Relaxed structures: SiGe

The amount of B in SiGe was varied, by putting it in place of one Si atom (site 5 of 6) in cells of 48 and 12 atoms. In each cell the atoms and the lattice relaxed.

B substituting for Si (site 5 of 6) in SiGe (P3m1), 4.17% B, relaxed in PBEsol (GPAW):
{"group": "P3m1", "cell": {"a": 7.816, "c": 19.115}, "sites": [["B", "1a", 0, 0, 0.7916], ["Ge", "1a", 0, 0, 0.2943], ["Ge", "1a", 0, 0, 0.4221], ["Ge", "1b", "1/3", "2/3", 0.0811], ["Ge", "1b", "1/3", "2/3", 0.9527], ["Ge", "1c", "2/3", "1/3", 0.2468], ["Ge", "1c", "2/3", "1/3", 0.7512], ["Ge", "3d", 0.0011, 0.5005, 0.4226], ["Ge", "3d", 0.151, 0.302, 0.7545], ["Ge", "3d", 0.1666, 0.3333, 0.2479], ["Ge", "3d", 0.3254, 0.1627, 0.9506], ["Ge", "3d", 0.331, 0.1655, 0.0794], ["Ge", "3d", 0.5, 0.0001, 0.2943], ["Si", "1a", 0, 0, 0.8981], ["Si", "1b", "1/3", "2/3", 0.4671], ["Si", "1b", "1/3", "2/3", 0.5913], ["Si", "1c", "2/3", "1/3", 0.1205], ["Si", "1c", "2/3", "1/3", 0.6253], ["Si", "3d", 0.0049, 0.5024, 0.7895], ["Si", "3d", 0.165, 0.3301, 0.6282], ["Si", "3d", 0.1665, 0.333, 0.1227], ["Si", "3d", 0.3324, 0.1662, 0.587], ["Si", "3d", 0.3333, 0.1667, 0.4642], ["Si", "3d", 0.5009, 0.0018, 0.9115]]}

B substituting for Si (site 5 of 6) in SiGe (P3m1), 16.7% B, relaxed in PBEsol (GPAW):
12
Lattice="0 -3.3291 1.9221 0 3.3291 1.9221 -18.8346 0 0" pbc="T T T"
Ge -14.411 0 0
Si -11.963 0 0
Ge -4.636 0 0
Si -2.234 0 0
Si -16.849 -1.11 1.922
B -14.842 -1.11 1.922
Ge -8.008 -1.11 1.922
Ge -5.555 -1.11 1.922
Ge -17.775 1.11 1.922
Si -11.205 1.11 1.922
Si -8.844 1.11 1.922
Ge -1.394 1.11 1.922
